Relaxed structures: K2Sb2Al2O7

In K2Sb2Al2O7, one Sb atom in 4 was replaced by Si, Sn or Pb. All runs used one cell of 26 atoms, in which the atoms and the lattice relaxed.

K2Sb2Al2O7 (P-3m1), relaxed in r2SCAN (our DFT code):
{"group": "P-3m1", "cell": {"a": 5.654, "c": 8.047}, "sites": [["Al", "2c", 0, 0, 0.213], ["K", "2d", "1/3", "2/3", 0.4087], ["O", "1a", 0, 0, 0], ["O", "6i", 0.1686, 0.3373, 0.7086], ["Sb", "2d", "1/3", "2/3", 0.8443]]}

K2Sb2Al2O7 (P-3m1), relaxed in PBE (our DFT code):
{"group": "P-3m1", "cell": {"a": 5.717, "c": 8.278}, "sites": [["Al", "2c", 0, 0, 0.2091], ["K", "2d", "1/3", "2/3", 0.4097], ["O", "1a", 0, 0, 0], ["O", "6i", 0.1678, 0.3357, 0.7114], ["Sb", "2d", "1/3", "2/3", 0.844]]}

Si substituting for Sb in K2Sb2Al2O7 (P-3m1), 1 in 4, spin-polarized, relaxed in r2SCAN (our DFT code):
26
Lattice="4.8495 0 -2.7999 -4.8495 0 -2.7999 0 16.1597 0" pbc="T T T"
O 0.818 2.378 -4.182
O 0.82 10.455 -4.179
O -0.818 13.826 -4.182
O -0.845 5.789 -4.137
Sb 1.617 1.266 -2.8
O 3.213 2.378 -2.8
K -1.617 3.176 -2.8
K 1.617 4.851 -2.8
O -3.16 5.789 -2.8
Si -1.617 6.373 -2.8
Sb 1.617 9.331 -2.8
O 3.209 10.455 -2.8
K -1.617 11.36 -2.8
K 1.617 12.81 -2.8
O -3.213 13.826 -2.8
Sb -1.617 14.921 -2.8
O -0.845 5.789 -1.463
O 0.818 2.378 -1.417
O 0.82 10.455 -1.421
O -0.818 13.826 -1.417
O 0 0.02 0
Al 0 1.728 0
Al 0 6.425 0
O 0 8.112 0
Al 0 9.821 0
Al 0 14.459 0

Si substituting for Sb in K2Sb2Al2O7 (P-3m1), 1 in 4, spin-polarized, relaxed in PBEsol (VASP):
26
Lattice="4.8543 0 -2.8026 -4.8543 0 -2.8026 0 16.2103 0" pbc="T T T"
O 0.82 2.397 -4.185
O 0.822 10.503 -4.182
O -0.82 13.859 -4.185
O -0.844 5.797 -4.144
Sb 1.618 1.262 -2.803
O 3.215 2.397 -2.803
K -1.618 3.184 -2.803
K 1.618 4.852 -2.803
O -3.167 5.797 -2.803
Si -1.618 6.395 -2.803
Sb 1.618 9.358 -2.803
O 3.211 10.503 -2.803
K -1.618 11.397 -2.803
K 1.618 12.84 -2.803
O -3.215 13.859 -2.803
Sb -1.618 14.975 -2.803
O -0.844 5.797 -1.461
O 0.82 2.397 -1.42
O 0.822 10.503 -1.423
O -0.82 13.859 -1.42
O 0 0.02 0
Al 0 1.736 0
Al 0 6.445 0
O 0 8.14 0
Al 0 9.856 0
Al 0 14.502 0

Si substituting for Sb in K2Sb2Al2O7 (P-3m1), 1 in 4, spin-polarized, relaxed in PBE (our DFT code):
26
Lattice="4.9012 0 -2.8297 -4.9012 0 -2.8297 0 16.628 0" pbc="T T T"
O 0.823 2.421 -4.234
O -0.852 5.989 -4.183
O 0.826 10.736 -4.23
O -0.823 14.248 -4.234
Sb 1.634 1.301 -2.83
O 3.255 2.421 -2.83
K -1.634 3.262 -2.83
K 1.634 4.989 -2.83
O -3.197 5.989 -2.83
Si -1.634 6.574 -2.83
Sb 1.634 9.604 -2.83
O 3.25 10.736 -2.83
K -1.634 11.679 -2.83
K 1.634 13.163 -2.83
O -3.255 14.248 -2.83
Sb -1.634 15.349 -2.83
O -0.852 5.989 -1.476
O 0.823 2.421 -1.426
O 0.826 10.736 -1.43
O -0.823 14.248 -1.426
O 0 0.018 0
Al 0 1.743 0
Al 0 6.649 0
O 0 8.35 0
Al 0 10.076 0
Al 0 14.908 0

Si substituting for Sb in K2Sb2Al2O7 (P-3m1), 1 in 4, spin-polarized, relaxed in r2SCAN+rVV10 (our DFT code):
26
Lattice="4.8375 0 -2.7929 -4.8375 0 -2.7929 0 15.9248 0" pbc="T T T"
O 0.818 2.368 -4.168
O 0.82 10.323 -4.165
O -0.818 13.607 -4.169
O -0.843 5.677 -4.126
Sb 1.612 1.247 -2.793
O 3.201 2.368 -2.793
K -1.612 3.121 -2.793
K 1.612 4.787 -2.793
O -3.151 5.677 -2.793
Si -1.612 6.269 -2.793
Sb 1.612 9.19 -2.793
O 3.197 10.323 -2.793
K -1.612 11.187 -2.793
K 1.612 12.64 -2.793
O -3.201 13.607 -2.793
Sb -1.612 14.711 -2.793
O -0.843 5.677 -1.46
O 0.818 2.368 -1.417
O 0.82 10.323 -1.42
O -0.818 13.607 -1.417
O 0 0.024 0
Al 0 1.73 0
Al 0 6.306 0
O 0 7.991 0
Al 0 9.697 0
Al 0 14.231 0

Sn substituting for Sb in K2Sb2Al2O7 (P-3m1), 1 in 4, spin-polarized, relaxed in r2SCAN (our DFT code):
26
Lattice="4.9221 0 -2.8418 -4.9221 0 -2.8418 0 16.0991 0" pbc="T T T"
O -0.808 5.677 -4.283
O 0.83 2.337 -4.247
O 0.829 10.407 -4.247
O -0.83 13.76 -4.246
Sb 1.641 1.257 -2.842
O 3.263 2.337 -2.842
K -1.641 3.284 -2.842
K 1.641 4.774 -2.842
O -3.305 5.677 -2.842
Sn -1.641 6.705 -2.842
Sb 1.641 9.326 -2.842
O 3.263 10.407 -2.842
K -1.641 11.365 -2.842
K 1.641 12.84 -2.842
O -3.263 13.76 -2.842
Sb -1.641 14.847 -2.842
O 0.83 2.337 -1.437
O -0.808 5.677 -1.4
O 0.829 10.407 -1.437
O -0.83 13.76 -1.437
O 0 0.001 0
Al 0 1.716 0
Al 0 6.344 0
O 0 8.067 0
Al 0 9.78 0
Al 0 14.389 0

Sn substituting for Sb in K2Sb2Al2O7 (P-3m1), 1 in 4, spin-polarized, relaxed in PBEsol (VASP):
26
Lattice="4.9249 0 -2.8434 -4.9249 0 -2.8434 0 16.1348 0" pbc="T T T"
O -0.81 5.675 -4.284
O 0.831 2.358 -4.248
O 0.83 10.442 -4.248
O -0.831 13.779 -4.248
Sb 1.642 1.256 -2.843
O 3.264 2.358 -2.843
K -1.642 3.303 -2.843
K 1.642 4.78 -2.843
O -3.305 5.675 -2.843
Sn -1.642 6.724 -2.843
Sb 1.642 9.339 -2.843
O 3.264 10.442 -2.843
K -1.642 11.395 -2.843
K 1.642 12.857 -2.843
O -3.264 13.779 -2.843
Sb -1.642 14.886 -2.843
O 0.831 2.358 -1.439
O -0.81 5.675 -1.403
O 0.83 10.442 -1.438
O -0.831 13.779 -1.439
O 0 0.002 0
Al 0 1.725 0
Al 0 6.354 0
O 0 8.083 0
Al 0 9.803 0
Al 0 14.418 0

Sn substituting for Sb in K2Sb2Al2O7 (P-3m1), 1 in 4, spin-polarized, relaxed in PBE (our DFT code):
26
Lattice="4.9778 0 -2.8739 -4.9778 0 -2.8739 0 16.5584 0" pbc="T T T"
O 0.835 2.382 -4.302
O -0.814 5.865 -4.338
O 0.835 10.679 -4.302
O -0.835 14.175 -4.302
Sb 1.659 1.297 -2.874
O 3.308 2.382 -2.874
K -1.659 3.384 -2.874
K 1.659 4.911 -2.874
O -3.35 5.865 -2.874
Sn -1.659 6.898 -2.874
Sb 1.659 9.591 -2.874
O 3.308 10.679 -2.874
K -1.659 11.691 -2.874
K 1.659 13.194 -2.874
O -3.308 14.175 -2.874
Sb -1.659 15.266 -2.874
O 0.835 2.382 -1.446
O -0.814 5.865 -1.41
O 0.835 10.679 -1.446
O -0.835 14.175 -1.446
O 0 0 0
Al 0 1.732 0
Al 0 6.559 0
O 0 8.296 0
Al 0 10.025 0
Al 0 14.83 0

Sn substituting for Sb in K2Sb2Al2O7 (P-3m1), 1 in 4, spin-polarized, relaxed in r2SCAN+rVV10 (our DFT code):
26
Lattice="4.9065 0 -2.8328 -4.9065 0 -2.8328 0 15.8571 0" pbc="T T T"
O -0.808 5.567 -4.265
O 0.829 2.325 -4.229
O 0.829 10.274 -4.23
O -0.829 13.531 -4.23
Sb 1.636 1.235 -2.833
O 3.248 2.325 -2.833
K -1.636 3.22 -2.833
K 1.636 4.716 -2.833
O -3.29 5.567 -2.833
Sn -1.636 6.609 -2.833
Sb 1.636 9.182 -2.833
O 3.249 10.274 -2.833
K -1.636 11.182 -2.833
K 1.636 12.661 -2.833
O -3.248 13.531 -2.833
Sb -1.636 14.628 -2.833
O 0.829 2.325 -1.436
O -0.808 5.567 -1.4
O 0.829 10.274 -1.436
O -0.829 13.531 -1.436
O 0 0.001 0
Al 0 1.714 0
Al 0 6.225 0
O 0 7.946 0
Al 0 9.656 0
Al 0 14.15 0

Pb substituting for Sb in K2Sb2Al2O7 (P-3m1), 1 in 4, spin-polarized, relaxed in r2SCAN (our DFT code):
26
Lattice="4.9216 0 -2.8415 -4.9216 0 -2.8415 0 16.19 0" pbc="T T T"
O -1.148 5.743 -4.512
O 0.842 10.466 -4.261
O 0.775 2.315 -4.222
O -0.834 13.827 -4.246
O 3.257 2.315 -2.897
Sb 1.633 1.239 -2.843
Al 4.914 1.692 -2.843
K -1.648 3.374 -2.843
K 1.633 4.704 -2.843
Al 4.914 6.386 -2.843
Pb -1.648 6.893 -2.843
O 4.914 8.119 -2.843
Sb 1.633 9.387 -2.843
Al 4.914 9.832 -2.843
O 3.257 10.466 -2.819
K -1.648 11.445 -2.843
K 1.633 12.91 -2.843
O -3.269 13.827 -2.846
Al 4.914 14.456 -2.843
Sb -1.648 14.916 -2.843
O 4.914 16.166 -2.843
O -3.343 5.743 -2.441
O -0.452 5.743 -1.576
O 0.869 2.315 -1.41
O 0.801 10.466 -1.448
O -0.839 13.827 -1.437

Pb substituting for Sb in K2Sb2Al2O7 (P-3m1), 1 in 4, spin-polarized, relaxed in PBEsol (VASP):
26
Lattice="4.9197 0 -2.8404 -4.9197 0 -2.8404 0 16.2544 0" pbc="T T T"
O -1.183 5.77 -4.532
O 0.902 2.332 -4.294
O 0.914 10.518 -4.3
O -0.827 13.868 -4.239
O -3.267 13.868 -2.854
Sb 1.633 1.234 -2.842
Al 4.913 1.697 -2.842
K -1.647 3.4 -2.842
K 1.633 4.702 -2.842
Al 4.913 6.415 -2.842
Pb -1.647 6.923 -2.842
O 4.913 8.154 -2.842
Sb 1.633 9.417 -2.842
Al 4.913 9.875 -2.842
K -1.647 11.5 -2.842
K 1.633 12.943 -2.842
Al 4.913 14.509 -2.842
Sb -1.647 14.98 -2.842
O 4.913 16.228 -2.842
O 3.255 2.332 -2.749
O 3.255 10.518 -2.735
O -3.343 5.77 -2.399
O -0.415 5.77 -1.595
O 0.741 2.332 -1.483
O 0.729 10.518 -1.49
O -0.848 13.868 -1.433

Pb substituting for Sb in K2Sb2Al2O7 (P-3m1), 1 in 4, spin-polarized, relaxed in PBE (our DFT code):
26
Lattice="4.9751 0 -2.8724 -4.9751 0 -2.8724 0 16.6609 0" pbc="T T T"
O -1.197 5.947 -4.603
O 0.898 10.746 -4.344
O -0.828 14.252 -4.293
O 0.714 2.357 -4.238
O 3.301 2.357 -3.004
Sb 1.651 1.277 -2.874
Al 4.968 1.707 -2.874
K -1.666 3.466 -2.874
K 1.651 4.829 -2.874
Al 4.968 6.609 -2.874
Pb -1.666 7.082 -2.874
O 4.968 8.357 -2.874
Sb 1.651 9.661 -2.874
Al 4.968 10.087 -2.874
K -1.666 11.786 -2.874
K 1.651 13.272 -2.874
O -3.313 14.252 -2.89
Al 4.968 14.908 -2.874
Sb -1.666 15.347 -2.874
O 4.968 16.636 -2.874
O 3.301 10.746 -2.791
O -3.397 5.947 -2.415
O -0.403 5.947 -1.604
O 0.754 10.746 -1.487
O 0.939 2.357 -1.38
O -0.856 14.252 -1.44

Pb substituting for Sb in K2Sb2Al2O7 (P-3m1), 1 in 4, spin-polarized, relaxed in r2SCAN+rVV10 (our DFT code):
26
Lattice="4.9061 0 -2.8325 -4.9061 0 -2.8325 0 15.9442 0" pbc="T T T"
O -1.136 5.634 -4.483
O 0.765 2.301 -4.201
O 0.841 10.331 -4.244
O -0.833 13.591 -4.228
O 3.243 2.301 -2.898
Sb 1.628 1.216 -2.834
Al 4.899 1.685 -2.834
K -1.642 3.316 -2.834
K 1.628 4.649 -2.834
Al 4.899 6.267 -2.834
Pb -1.642 6.805 -2.834
O 4.899 7.997 -2.834
Sb 1.628 9.242 -2.834
Al 4.899 9.708 -2.834
O 3.243 10.331 -2.81
K -1.642 11.255 -2.834
K 1.628 12.725 -2.834
O -3.255 13.591 -2.838
Al 4.899 14.209 -2.834
Sb -1.642 14.691 -2.834
O 4.899 15.917 -2.834
O -3.324 5.634 -2.449
O -0.468 5.634 -1.571
O 0.876 2.301 -1.403
O 0.8 10.331 -1.447
O -0.84 13.591 -1.436
